Relaxed structures: SiSn

One point defect at a time was put into SiSn: Sn vacancy (next to 4 Sn); Si-on-Sn antisite (next to 4 Sn). The perfect cell has 24 atoms. Its lattice was held, and the atoms relaxed.

A neutral Sn vacancy (next to 4 Sn) in SiSn (P3m1), 24-atom cell, relaxed in LDA (VASP):
{"group": "P3m1", "cell": {"a": 8.358, "c": 10.412}, "sites": [["Si", "1b", "1/3", "2/3", 0.8601], ["Si", "1c", "2/3", "1/3", 0.1356], ["Si", "1c", "2/3", "1/3", 0.9073], ["Si", "3d", 0.1591, 0.3183, 0.1503], ["Si", "3d", 0.164, 0.328, 0.9226], ["Si", "3d", 0.3284, 0.1642, 0.849], ["Sn", "1a", 0, 0, 0.2695], ["Sn", "1b", "1/3", "2/3", 0.6087], ["Sn", "3d", 0.0015, 0.5008, 0.2251], ["Sn", "3d", 0.2517, 0.1258, 0.598], ["Sn", "3d", 0.5112, 0.0224, 0.4967]]}

A neutral Si-on-Sn antisite (next to 4 Sn) in SiSn (P3m1), 24-atom cell, relaxed in LDA (VASP):
{"group": "P3m1", "cell": {"a": 8.358, "c": 10.412}, "sites": [["Si", "1a", 0, 0, 0.5], ["Si", "1b", "1/3", "2/3", 0.8618], ["Si", "1c", "2/3", "1/3", 0.139], ["Si", "1c", "2/3", "1/3", 0.9122], ["Si", "3d", 0.1639, 0.3278, 0.1466], ["Si", "3d", 0.1646, 0.3292, 0.9206], ["Si", "3d", 0.3301, 0.165, 0.8525], ["Sn", "1a", 0, 0, 0.2463], ["Sn", "1b", "1/3", "2/3", 0.6131], ["Sn", "3d", 0.0003, 0.5001, 0.2257], ["Sn", "3d", 0.3179, 0.159, 0.6033], ["Sn", "3d", 0.5002, 0.0003, 0.4938]]}
